Relaxed structures: LaRe3Si2

Biaxial strain was applied to LaRe3Si2 in the (0001) plane. Positive strain is tensile. Indices refer to the conventional cell of the ordered crystal (P6/mmm). The atoms and the rest of the lattice relaxed, so that the only stress is the imposed one.

LaRe3Si2 (P6/mmm), relaxed in PBEsol (GPAW):
{"group": "P6/mmm", "cell": {"a": 5.436, "c": 3.998}, "sites": [["La", "1a", 0, 0, 0], ["Re", "3g", 0, 0.5, 0.5], ["Si", "2c", "1/3", "2/3", 0]]}

LaRe3Si2 (P6/mmm), +1% biaxial strain in the (0001) plane, relaxed in PBEsol (GPAW):
{"group": "P6/mmm", "cell": {"a": 5.49, "c": 3.965}, "sites": [["La", "1a", 0, 0, 0], ["Re", "3g", 0, 0.5, 0.5], ["Si", "2c", "1/3", "2/3", 0]]}

LaRe3Si2 (P6/mmm), +2% biaxial strain in the (0001) plane, relaxed in PBEsol (GPAW):
{"group": "P6/mmm", "cell": {"a": 5.545, "c": 3.933}, "sites": [["La", "1a", 0, 0, 0], ["Re", "3g", 0, 0.5, 0.5], ["Si", "2c", "1/3", "2/3", 0]]}

LaRe3Si2 (P6/mmm), +3% biaxial strain in the (0001) plane, relaxed in PBEsol (GPAW):
{"group": "P6/mmm", "cell": {"a": 5.599, "c": 3.895}, "sites": [["La", "1a", 0, 0, 0], ["Re", "3g", 0, 0.5, 0.5], ["Si", "2c", "1/3", "2/3", 0]]}

LaRe3Si2 (P6/mmm), +3% biaxial strain in the (0001) plane, other dimensions held, relaxed in PBEsol (GPAW):
{"group": "P6/mmm", "cell": {"a": 5.599, "c": 3.998}, "sites": [["La", "1a", 0, 0, 0], ["Re", "3g", 0, 0.5, 0.5], ["Si", "2c", "1/3", "2/3", 0]]}
